Relaxed structures: La2FeAlO6

The amount of N in La2FeAlO6 was varied, by putting it in place of one O atom (5-fold site) in cells of 40 and 10 atoms. In each cell the atoms and the lattice relaxed.

La2FeAlO6 (C2/m), spin-polarized, relaxed in PBEsol (Quantum ESPRESSO):
{"group": "C2/m", "cell": {"a": 9.42, "b": 5.427, "c": 5.489, "beta": 125.45}, "sites": [["Al", "2c", 0, 0, 0.5], ["Fe", "2b", 0, 0.5, 0], ["La", "4i", 0.2495, 0.5, 0.7442], ["O", "4i", 0.2434, 0, 0.8141], ["O", "8j", 0.038, 0.2445, 0.2954]]}

N substituting for O (5-fold site) in La2FeAlO6 (C2/m), 4.17% N, spin-polarized, relaxed in PBEsol (Quantum ESPRESSO):
40
Lattice="-5.4279 3.1778 4.4762 -5.4279 -3.1778 -4.4762 -5.4279 -6.2022 4.4602" pbc="T T T"
O -6.747 -2.553 -3.172
Al -5.428 -1.59 -2.213
O -6.814 -5.28 -1.33
La -8.158 -3.156 -1.134
O -5.428 -2.881 -0.838
Fe -10.856 -4.775 0.024
Fe -8.145 0.002 0.008
Fe -2.711 0.002 0.008
N -10.856 -6.348 0.777
O -8.144 -1.801 0.842
O -2.712 -1.801 0.842
La -8.144 -6.234 1.132
La -10.856 -1.557 1.126
La -5.428 -1.536 1.15
O -12.245 -4.085 1.289
O -9.466 -4.085 1.289
O -6.817 -4.104 1.308
O -9.537 0.625 1.305
O -6.758 0.582 1.327
O -4.098 0.582 1.327
Al -8.139 -3.1 2.231
Al -2.717 -3.1 2.231
Al -5.428 1.569 2.241
O -12.183 -6.786 3.149
O -9.529 -6.786 3.149
O -9.47 -2.102 3.146
O -6.813 -2.082 3.137
O -4.042 -2.082 3.137
O -6.75 -6.822 3.162
La -10.856 -4.664 3.297
La -5.428 -4.676 3.306
La -8.126 0.022 3.343
O -13.569 -4.395 3.617
O -8.142 -4.395 3.617
O -5.428 0.227 3.655
Fe -10.856 -1.518 4.464
O -10.856 -3.33 5.306
La -8.139 -3.056 5.608
O -9.467 -0.926 5.784
O -9.534 -3.645 7.638

N substituting for O (5-fold site) in La2FeAlO6 (C2/m), 16.7% N, spin-polarized, relaxed in PBEsol (Quantum ESPRESSO):
10
Lattice="-5.4271 0 0 2.7136 4.6376 0.0268 2.7136 1.477 -4.4543" pbc="T T T"
Fe 2.714 6.037 -4.386
N 2.714 4.492 -3.602
La 0 4.57 -3.303
O -1.394 2.126 -3.179
O 1.394 2.126 -3.179
Al -2.714 3.036 -2.186
O -1.387 4.021 -1.271
O 1.387 4.021 -1.271
La 0 1.501 -1.135
O -2.714 1.699 -0.841
